Relaxed structures: Sc2Bi2Te3

In Sc2Bi2Te3, every Bi atom was replaced by As, In or Sb. Each began in the structure of Sc2Bi2Te3, and the atoms and the lattice relaxed within its symmetry.

Sc2Sb2Te3 (R-3m), held on the lattice of Sc2Bi2Te3, relaxed in PBE+D3(BJ) (VASP):
{"group": "R-3m", "cell": {"a": 3.877, "c": 47.32}, "sites": [["Sb", "6c", 0, 0, 0.2888], ["Sc", "6c", 0, 0, 0.1378], ["Te", "3a", 0, 0, 0], ["Te", "6c", 0, 0, 0.4339]]}
